Relaxed structures: GeCrTe3

In a sheet of GeCrTe3, every Ge atom was replaced by Sn or Pb. Each began in the structure of GeCrTe3, and the atoms and the in-plane lattice relaxed within its symmetry.

A sheet of PbCrTe3, spin-polarized, unstable to distortion according to a learned potential, relaxed in PBEsol (VASP):
10
Lattice="3.4954 6.0543 0 -6.9909 0 0 0 0 16.6482" pbc="T T F"
Te -2.912 0 6.602
Te 1.456 2.522 6.602
Te -2.039 3.532 6.602
Pb 0 0 6.852
Cr -3.495 2.018 8.324
Cr 0 4.036 8.324
Pb 0 0 9.797
Te -4.079 0 10.046
Te -1.456 2.522 10.046
Te 2.039 3.532 10.046

A sheet of SnCrTe3, held on the lattice of GeCrTe3, spin-polarized, relaxed in PBEsol (VASP):
10
Lattice="3.3928 5.8765 0 -6.7855 0 0 0 0 16.4001" pbc="T T F"
Te -2.742 0 6.429
Te 1.371 2.375 6.429
Te -2.022 3.502 6.429
Sn 0 0 6.828
Cr -3.393 1.959 8.2
Cr 0 3.918 8.2
Sn 0 0 9.572
Te -4.044 0 9.971
Te -1.371 2.375 9.971
Te 2.022 3.502 9.971
